Monoclinic Sn2GeSe3 from first principles

Sn2GeSe3 was derived from Sn2GeSe3 (Immm) by rearranging the Ge and Sn atoms into a pattern of space group C2/c.

Structure relaxed by r2SCAN in the program VASP. Relaxed separately: PBEsol (GPAW) and the machine-learned potential PET-MAD-S 1.6.

Computing times, on virtual CPUs of a shared AMD EPYC server
Method | k-points | One run
r2SCAN (VASP) | 4×4×4 | not given
r2SCAN (GPAW) | 4×4×4 | 13 min on 8 CPUs
PBEsol (GPAW) | 4×4×4 | 5.4 min on 2 CPUs
MS1 (VASP) | 4×4×4 | not given
r2SCANh (VASP) | 2×2×2 | not given
HSE06 (VASP) | 2×2×2 | not given
PET-MAD-S 1.6 | n/a | under 1 s on 1 CPU
One run is the wall time to compute the 12-atom cell from scratch, at fixed geometry with those k-points, plus any analysis of its bands, orbitals and charges, which differs between methods.

A machine-learned potential finds that this structure, once disturbed, distorts and gains at least 9 meV per atom.

The crystal is monoclinic (C2/c). Its primitive cell in POSCAR format:
Sn2GeSe3
1.0
4.2162 5.9082 0.0103
4.168 -5.8741 0.0101
-2.093 -2.9541 -6.2371
Ge Sn Se
2 4 6
Direct
0.0066 0 0.0132
0.16 0.5 0.3201
0.4962 0.5 0.9923
0.6705 0 0.341
0.3301 0 0.6602
0.8366 0.5 0.6732
0.2373 0.7434 0.0113
0.774 0.2566 0.0113
0.5833 0.75 0.6667
0.0833 0.25 0.6667
0.9293 0.7566 0.322
0.3927 0.2434 0.322

Sn has 6 Se at 2.90 to 3.10 Å; Ge has 6 Se at 2.77 to 3.01 Å.

Method | Formation energy (eV/atom) | Volume per atom (Å³)
r2SCAN | −0.306 | 25.65
PBEsol | −0.365 | 24.64
PET-MAD-S 1.6 | −0.314 | 25.94

It has no band gap in r2SCAN.

At 0 K, PET-MAD-S 1.6 finds it unstable, with imaginary vibration at the zone centre (down to 69i cm⁻¹).